Relaxed structures: KBiS2

In KBiS2, every S atom was replaced by O or Te. Each began in the structure of KBiS2, and the atoms and the lattice relaxed within its symmetry.

KBiS2 (R-3m), relaxed in PBE (VASP):
{"group": "R-3m", "cell": {"a": 4.157, "c": 22.352}, "sites": [["Bi", "3a", 0, 0, 0], ["K", "3b", 0, 0, 0.5], ["S", "6c", 0, 0, 0.2628]]}

KBiS2 (R-3m), relaxed in PBE+D4 (CP2K):
{"group": "R-3m", "cell": {"a": 4.105, "c": 22.118}, "sites": [["Bi", "3a", 0, 0, 0], ["K", "3b", 0, 0, 0.5], ["S", "6c", 0, 0, 0.2618]]}

KBiO2 (R-3m), unstable to distortion according to a learned potential, relaxed in PBE (VASP):
{"group": "R-3m", "cell": {"a": 3.627, "c": 18.976}, "sites": [["Bi", "3a", 0, 0, 0], ["K", "3b", 0, 0, 0.5], ["O", "6c", 0, 0, 0.2655]]}

KBiO2 (R-3m), unstable to distortion according to a learned potential, relaxed in LDA (our DFT code):
{"group": "R-3m", "cell": {"a": 3.54, "c": 18.27}, "sites": [["Bi", "3a", 0, 0, 0], ["K", "3b", 0, 0, 0.5], ["O", "6c", 0, 0, 0.2638]]}

KBiO2 (R-3m), unstable to distortion according to a learned potential, relaxed in PBE+D4 (CP2K):
{"group": "R-3m", "cell": {"a": 3.608, "c": 18.801}, "sites": [["Bi", "3a", 0, 0, 0], ["K", "3b", 0, 0, 0.5], ["O", "6c", 0, 0, 0.2643]]}

KBiTe2 (R-3m), relaxed in PBE (VASP):
{"group": "R-3m", "cell": {"a": 4.597, "c": 24.955}, "sites": [["Bi", "3a", 0, 0, 0], ["K", "3b", 0, 0, 0.5], ["Te", "6c", 0, 0, 0.2628]]}
